Relaxed structures: KEuPd5Cu5

In KEuPd5Cu5, every Cu atom was replaced by Zn or Ag. Each began in the structure of KEuPd5Cu5, and the atoms and the lattice relaxed within its symmetry.

KEuPd5Zn5 (Cmm2), held on the lattice of KEuPd5Cu5, spin-polarized, relaxed in PBEsol (VASP):
{"group": "Cmm2", "cell": {"a": 5.414, "b": 9.054, "c": 8.093}, "sites": [["Eu", "2a", 0, 0, 0.4735], ["K", "2a", 0, 0, 0.0036], ["Pd", "2b", 0, 0.5, 0.2522], ["Pd", "4c", 0.25, 0.25, 0.2553], ["Pd", "4c", 0.25, 0.25, 0.7485], ["Zn", "2b", 0, 0.5, 0.7522], ["Zn", "4e", 0, 0.3305, 0.0029], ["Zn", "4e", 0, 0.3352, 0.5026]]}
